Relaxed structures: CdCl2

Shear strain was applied to CdCl2 between [1-100] and [0001]. The strain is the decrease of the right angle between them, in hundredths of a radian. Only the atoms relaxed in the strained cells.

CdCl2 (R-3m), relaxed in rev-vdW-DF2 (VASP):
{"group": "R-3m", "cell": {"a": 3.855, "c": 17.405}, "sites": [["Cd", "3a", 0, 0, 0], ["Cl", "6c", 0, 0, 0.2501]]}

CdCl2 (R-3m), relaxed in PBEsol+D3(BJ) (GPAW):
{"group": "R-3m", "cell": {"a": 3.778, "c": 16.867}, "sites": [["Cd", "3a", 0, 0, 0], ["Cl", "6c", 0, 0, 0.2486]]}

CdCl2 (R-3m), relaxed in optB88-vdW (CP2K):
{"group": "R-3m", "cell": {"a": 3.893, "c": 17.314}, "sites": [["Cd", "3a", 0, 0, 0], ["Cl", "6c", 0, 0, 0.2496]]}

CdCl2 (R-3m), +1.5% shear strain between [1-100] and [0001], relaxed in r2SCAN+D3(BJ) (VASP):
{"group": "C2/m", "cell": {"a": 6.654, "b": 3.842, "c": 6.171, "beta": 110.2}, "sites": [["Cd", "2a", 0, 0, 0], ["Cl", "4i", 0.2466, 0.5, 0.2478]]}

CdCl2 (R-3m), +1.5% shear strain between [1-100] and [0001], relaxed in rev-vdW-DF2 (VASP):
{"group": "C2/m", "cell": {"a": 6.678, "b": 3.855, "c": 6.183, "beta": 110.24}, "sites": [["Cd", "2a", 0, 0, 0], ["Cl", "4i", 0.2472, 0.5, 0.2497]]}

CdCl2 (R-3m), +1.5% shear strain between [1-100] and [0001], relaxed in optB88-vdW (CP2K):
{"group": "C2/m", "cell": {"a": 6.743, "b": 3.893, "c": 6.162, "beta": 110.53}, "sites": [["Cd", "2a", 0, 0, 0], ["Cl", "4i", 0.2477, 0.5, 0.2512]]}

CdCl2 (R-3m), +3% shear strain between [1-100] and [0001], relaxed in r2SCAN+D3(BJ) (VASP):
{"group": "C2/m", "cell": {"a": 6.655, "b": 3.842, "c": 6.141, "beta": 109.45}, "sites": [["Cd", "2a", 0, 0, 0], ["Cl", "4i", 0.2437, 0.5, 0.2478]]}

CdCl2 (R-3m), +3% shear strain between [1-100] and [0001], relaxed in rev-vdW-DF2 (VASP):
{"group": "C2/m", "cell": {"a": 6.679, "b": 3.855, "c": 6.152, "beta": 109.49}, "sites": [["Cd", "2a", 0, 0, 0], ["Cl", "4i", 0.2443, 0.5, 0.2496]]}

CdCl2 (R-3m), +3% shear strain between [1-100] and [0001], relaxed in optB88-vdW (CP2K):
{"group": "C2/m", "cell": {"a": 6.744, "b": 3.893, "c": 6.131, "beta": 109.78}, "sites": [["Cd", "2a", 0, 0, 0], ["Cl", "4i", 0.245, 0.5, 0.2511]]}

CdCl2 (R-3m), +4.5% shear strain between [1-100] and [0001], relaxed in r2SCAN+D3(BJ) (VASP):
{"group": "C2/m", "cell": {"a": 6.656, "b": 3.842, "c": 6.11, "beta": 108.69}, "sites": [["Cd", "2a", 0, 0, 0], ["Cl", "4i", 0.2408, 0.5, 0.2477]]}

CdCl2 (R-3m), +4.5% shear strain between [1-100] and [0001], relaxed in rev-vdW-DF2 (VASP):
{"group": "C2/m", "cell": {"a": 6.679, "b": 3.855, "c": 6.121, "beta": 108.73}, "sites": [["Cd", "2a", 0, 0, 0], ["Cl", "4i", 0.2414, 0.5, 0.2496]]}

CdCl2 (R-3m), +4.5% shear strain between [1-100] and [0001], relaxed in PBEsol+D3(BJ) (GPAW):
{"group": "C2/m", "cell": {"a": 6.546, "b": 3.778, "c": 5.941, "beta": 108.95}, "sites": [["Cd", "2a", 0, 0, 0], ["Cl", "4i", 0.2429, 0.5, 0.2539]]}

CdCl2 (R-3m), +4.5% shear strain between [1-100] and [0001], relaxed in optB88-vdW (CP2K):
{"group": "C2/m", "cell": {"a": 6.744, "b": 3.893, "c": 6.1, "beta": 109.02}, "sites": [["Cd", "2a", 0, 0, 0], ["Cl", "4i", 0.2421, 0.5, 0.2511]]}
